Relaxed structures: Mg2Pd3Zn4

Films of Mg2Pd3Zn4 were cut with (001) or (100) faces. Each has the bulk's composition, and bare surfaces. Indices refer to the conventional cell of the ordered crystal (C2/m). The in-plane lattice was held at the bulk's, and all atoms relaxed.

The (001) surface of Mg2Pd3Zn4 (C2/m), 15.0 Å film, relaxed in r2SCAN (VASP):
18
Lattice="3.913 0 0 -1.9565 4.5235 0 0 0 27.0049" pbc="T T F"
Pd 1.956 0.544 6.573
Zn 0 2.2 7.005
Mg 1.956 3.955 7.907
Zn 1.956 1.346 8.945
Pd 0 3.215 9.718
Zn 0 0.57 10.531
Mg 1.956 2.484 11.458
Zn 0 4.276 12.333
Pd 0 1.606 12.966
Pd 1.956 3.528 14.039
Zn 1.956 0.859 14.671
Mg 0 2.651 15.547
Zn 0 0.041 16.474
Pd 1.956 1.92 17.287
Zn 0 3.789 18.06
Mg 0 1.179 19.098
Zn 1.956 2.934 20
Pd 1.956 0.067 20.432

The (001) surface of Mg2Pd3Zn4 (C2/m), 15.0 Å film, relaxed in PBEsol (VASP):
18
Lattice="3.8926 0 0 -1.9463 4.4861 0 0 0 27.0049" pbc="T T F"
Pd 1.946 0.579 6.577
Zn 0 2.236 6.991
Mg 1.946 3.967 7.913
Zn 1.946 1.376 8.948
Pd 0 3.22 9.722
Zn 0 0.588 10.529
Mg 1.946 2.48 11.462
Zn 0 4.251 12.333
Pd 0 1.593 12.971
Pd 1.946 3.499 14.033
Zn 1.946 0.841 14.672
Mg 0 2.613 15.543
Zn 0 0.018 16.476
Pd 1.946 1.872 17.283
Zn 0 3.716 18.057
Mg 0 1.125 19.092
Zn 1.946 2.857 20.014
Pd 1.946 0.027 20.428

The (100) surface of Mg2Pd3Zn4 (C2/m), 8.3 Å film, relaxed in r2SCAN (VASP):
18
Lattice="8.2082 0 0 0 3.913 0 0 0 19.929" pbc="T T F"
Mg 3.251 0 6.425
Zn 0.411 0 6.586
Pd 6.02 0 6.666
Pd 1.889 1.956 7.816
Zn 4.655 1.956 7.816
Zn 7.262 1.956 7.853
Mg 0.513 0 9.263
Zn 3.275 0 9.251
Pd 5.893 0 9.377
Pd 7.595 1.956 10.552
Zn 2.005 1.956 10.678
Mg 4.767 1.956 10.666
Zn 0.625 0 12.113
Pd 3.391 0 12.113
Zn 6.227 0 12.076
Zn 4.869 1.956 13.343
Pd 7.468 1.956 13.263
Mg 2.029 1.956 13.504

The (100) surface of Mg2Pd3Zn4 (C2/m), 8.3 Å film, relaxed in PBEsol (VASP):
18
Lattice="8.1729 0 0 0 3.8926 0 0 0 19.929" pbc="T T F"
Mg 3.267 0 6.414
Zn 0.432 0 6.598
Pd 6.019 0 6.683
Pd 1.903 1.946 7.832
Zn 4.653 1.946 7.827
Zn 7.249 1.946 7.868
Zn 3.267 0 9.24
Mg 0.52 0 9.268
Pd 5.881 0 9.375
Pd 7.549 1.946 10.554
Zn 1.991 1.946 10.689
Mg 4.738 1.946 10.661
Zn 0.604 0 12.102
Pd 3.354 0 12.097
Zn 6.182 0 12.061
Pd 7.412 1.946 13.246
Zn 4.825 1.946 13.33
Mg 1.991 1.946 13.515
